Relaxed structures: HfTi2IrSi4

Biaxial strain was applied to HfTi2IrSi4 in the (001) plane. Positive strain is tensile. Indices refer to the conventional cell of the ordered crystal (Pm). The atoms and the rest of the lattice relaxed, so that the only stress is the imposed one.

HfTi2IrSi4 (Pm), relaxed in r2SCAN (VASP):
{"group": "Pm", "cell": {"a": 4.986, "b": 3.777, "c": 6.356, "beta": 91.48}, "sites": [["Hf", "1b", 0.3618, 0.5, 0.6795], ["Ir", "1a", 0.6172, 0, 0.3347], ["Si", "1a", 0.1361, 0, 0.4368], ["Si", "1a", 0.3643, 0, 0.9709], ["Si", "1b", 0.65, 0.5, 0.0641], ["Si", "1b", 0.8458, 0.5, 0.5228], ["Ti", "1a", 0.8823, 0, 0.8166], ["Ti", "1b", 0.1425, 0.5, 0.1746]]}

HfTi2IrSi4 (Pm), relaxed in PBE (VASP):
{"group": "Pm", "cell": {"a": 5.017, "b": 3.801, "c": 6.37, "beta": 91.44}, "sites": [["Hf", "1b", 0.3618, 0.5, 0.6789], ["Ir", "1a", 0.6175, 0, 0.3351], ["Si", "1a", 0.1369, 0, 0.4368], ["Si", "1a", 0.3628, 0, 0.9704], ["Si", "1b", 0.6509, 0.5, 0.0638], ["Si", "1b", 0.8456, 0.5, 0.5234], ["Ti", "1a", 0.8817, 0, 0.817], ["Ti", "1b", 0.1427, 0.5, 0.1746]]}

HfTi2IrSi4 (Pm), -1.2% biaxial strain in the (001) plane, relaxed in r2SCAN (VASP):
{"group": "Pm", "cell": {"a": 4.926, "b": 3.732, "c": 6.463, "beta": 91.42}, "sites": [["Hf", "1b", 0.3629, 0.5, 0.6832], ["Ir", "1a", 0.6168, 0, 0.3373], ["Si", "1a", 0.1368, 0, 0.4383], ["Si", "1a", 0.3619, 0, 0.9716], ["Si", "1b", 0.651, 0.5, 0.0619], ["Si", "1b", 0.8459, 0.5, 0.5212], ["Ti", "1a", 0.8826, 0, 0.8102], ["Ti", "1b", 0.1422, 0.5, 0.1763]]}

HfTi2IrSi4 (Pm), -1.2% biaxial strain in the (001) plane, relaxed in PBE (VASP):
{"group": "Pm", "cell": {"a": 4.957, "b": 3.755, "c": 6.476, "beta": 91.37}, "sites": [["Hf", "1b", 0.3628, 0.5, 0.6824], ["Ir", "1a", 0.6173, 0, 0.3374], ["Si", "1a", 0.1375, 0, 0.4382], ["Si", "1a", 0.3606, 0, 0.9711], ["Si", "1b", 0.6518, 0.5, 0.0615], ["Si", "1b", 0.8458, 0.5, 0.522], ["Ti", "1a", 0.882, 0, 0.8111], ["Ti", "1b", 0.1423, 0.5, 0.1762]]}

HfTi2IrSi4 (Pm), +1.2% biaxial strain in the (001) plane, relaxed in r2SCAN (VASP):
{"group": "Pm", "cell": {"a": 5.045, "b": 3.822, "c": 6.266, "beta": 91.55}, "sites": [["Hf", "1b", 0.3609, 0.5, 0.6764], ["Ir", "1a", 0.6181, 0, 0.333], ["Si", "1a", 0.1359, 0, 0.4357], ["Si", "1a", 0.3659, 0, 0.9702], ["Si", "1b", 0.6493, 0.5, 0.0664], ["Si", "1b", 0.8457, 0.5, 0.524], ["Ti", "1a", 0.8813, 0, 0.8213], ["Ti", "1b", 0.1428, 0.5, 0.1731]]}

HfTi2IrSi4 (Pm), +1.2% biaxial strain in the (001) plane, relaxed in PBE (VASP):
{"group": "Pm", "cell": {"a": 5.077, "b": 3.846, "c": 6.278, "beta": 91.53}, "sites": [["Hf", "1b", 0.361, 0.5, 0.6759], ["Ir", "1a", 0.6183, 0, 0.3334], ["Si", "1a", 0.1367, 0, 0.4356], ["Si", "1a", 0.3642, 0, 0.9697], ["Si", "1b", 0.6504, 0.5, 0.0662], ["Si", "1b", 0.8456, 0.5, 0.5245], ["Ti", "1a", 0.8806, 0, 0.8217], ["Ti", "1b", 0.1432, 0.5, 0.173]]}

HfTi2IrSi4 (Pm), +2.4% biaxial strain in the (001) plane, relaxed in r2SCAN (VASP):
{"group": "Pm", "cell": {"a": 5.105, "b": 3.868, "c": 6.185, "beta": 91.68}, "sites": [["Hf", "1b", 0.3601, 0.5, 0.6738], ["Ir", "1a", 0.6194, 0, 0.332], ["Si", "1a", 0.1358, 0, 0.4347], ["Si", "1a", 0.3669, 0, 0.9697], ["Si", "1b", 0.6492, 0.5, 0.0687], ["Si", "1b", 0.8456, 0.5, 0.5248], ["Ti", "1a", 0.8798, 0, 0.8247], ["Ti", "1b", 0.1432, 0.5, 0.1716]]}

HfTi2IrSi4 (Pm), +2.4% biaxial strain in the (001) plane, relaxed in PBE (VASP):
{"group": "Pm", "cell": {"a": 5.138, "b": 3.892, "c": 6.196, "beta": 91.66}, "sites": [["Hf", "1b", 0.3601, 0.5, 0.6733], ["Ir", "1a", 0.6194, 0, 0.3326], ["Si", "1a", 0.1368, 0, 0.4346], ["Si", "1a", 0.365, 0, 0.9691], ["Si", "1b", 0.6504, 0.5, 0.0686], ["Si", "1b", 0.8455, 0.5, 0.5253], ["Ti", "1a", 0.879, 0, 0.8249], ["Ti", "1b", 0.1437, 0.5, 0.1715]]}

HfTi2IrSi4 (Pm), +2.4% biaxial strain in the (001) plane, other dimensions held, relaxed in r2SCAN (VASP):
{"group": "Pm", "cell": {"a": 5.105, "b": 3.868, "c": 6.356, "beta": 91.52}, "sites": [["Hf", "1b", 0.3599, 0.5, 0.677], ["Ir", "1a", 0.6168, 0, 0.3331], ["Si", "1a", 0.1375, 0, 0.4356], ["Si", "1a", 0.3667, 0, 0.9706], ["Si", "1b", 0.6493, 0.5, 0.0685], ["Si", "1b", 0.8437, 0.5, 0.5218], ["Ti", "1a", 0.8823, 0, 0.8194], ["Ti", "1b", 0.1439, 0.5, 0.1739]]}

HfTi2IrSi4 (Pm), +2.4% biaxial strain in the (001) plane, other dimensions held, relaxed in PBE (VASP):
{"group": "Pm", "cell": {"a": 5.138, "b": 3.892, "c": 6.371, "beta": 91.48}, "sites": [["Hf", "1b", 0.36, 0.5, 0.6765], ["Ir", "1a", 0.6169, 0, 0.3336], ["Si", "1a", 0.1386, 0, 0.4357], ["Si", "1a", 0.3649, 0, 0.97], ["Si", "1b", 0.6504, 0.5, 0.0684], ["Si", "1b", 0.8436, 0.5, 0.5222], ["Ti", "1a", 0.8814, 0, 0.8197], ["Ti", "1b", 0.1443, 0.5, 0.1739]]}
